Relaxed structures: PtSb2

One point defect at a time was put into PtSb2: Pt-on-Sb antisite; Sb-on-Pt antisite. The perfect cell has 24 atoms. Its lattice was held, and the atoms relaxed.

A neutral Pt-on-Sb antisite in PtSb2 (Pa-3), 24-atom cell, relaxed in r2SCAN (VASP):
{"group": "R3", "cell": {"a": 9.194, "c": 22.521}, "sites": [["Pt", "3a", 0, 0, 0], ["Pt", "3a", 0, 0, 0.5011], ["Pt", "3a", 0, 0, 0.6871], ["Pt", "9b", 0.0009, 0.5012, 0.4996], ["Pt", "9b", 0.0042, 0.4994, 0.0012], ["Sb", "3a", 0, 0, 0.1882], ["Sb", "3a", 0, 0, 0.3135], ["Sb", "3a", 0, 0, 0.8015], ["Sb", "9b", 0.0006, 0.7525, 0.5647], ["Sb", "9b", 0.0021, 0.249, 0.937], ["Sb", "9b", 0.0836, 0.6709, 0.7289], ["Sb", "9b", 0.0871, 0.4167, 0.1047]]}

A neutral Pt-on-Sb antisite in PtSb2 (Pa-3), 24-atom cell, relaxed in PBEsol (VASP):
{"group": "R3", "cell": {"a": 9.135, "c": 22.375}, "sites": [["Pt", "3a", 0, 0, 0.0003], ["Pt", "3a", 0, 0, 0.5011], ["Pt", "3a", 0, 0, 0.6849], ["Pt", "9b", 0.0011, 0.5017, 0.4998], ["Pt", "9b", 0.0034, 0.4984, 0.0014], ["Sb", "3a", 0, 0, 0.1879], ["Sb", "3a", 0, 0, 0.3141], ["Sb", "3a", 0, 0, 0.8005], ["Sb", "9b", 0.0036, 0.2495, 0.9372], ["Sb", "9b", 0.0842, 0.6727, 0.7288], ["Sb", "9b", 0.0861, 0.6673, 0.2315], ["Sb", "9b", 0.0864, 0.417, 0.105]]}

A neutral Sb-on-Pt antisite in PtSb2 (Pa-3), 24-atom cell, relaxed in r2SCAN (VASP):
{"group": "R-3", "cell": {"a": 9.194, "c": 22.521}, "sites": [["Pt", "3a", 0, 0, 0], ["Pt", "9d", 0, 0.5, 0.5], ["Pt", "9e", 0, 0.5, 0], ["Sb", "3b", 0, 0, 0.5], ["Sb", "6c", 0, 0, 0.1875], ["Sb", "6c", 0, 0, 0.3134], ["Sb", "18f", 0.0029, 0.7509, 0.0628], ["Sb", "18f", 0.0037, 0.269, 0.4338]]}

A neutral Sb-on-Pt antisite in PtSb2 (Pa-3), 24-atom cell, relaxed in PBEsol (VASP):
{"group": "R-3", "cell": {"a": 9.135, "c": 22.375}, "sites": [["Pt", "3a", 0, 0, 0], ["Pt", "9d", 0, 0.5, 0.5], ["Pt", "9e", 0, 0.5, 0], ["Sb", "3b", 0, 0, 0.5], ["Sb", "6c", 0, 0, 0.187], ["Sb", "6c", 0, 0, 0.314], ["Sb", "18f", 0.0015, 0.7501, 0.0626], ["Sb", "18f", 0.0049, 0.2696, 0.434]]}
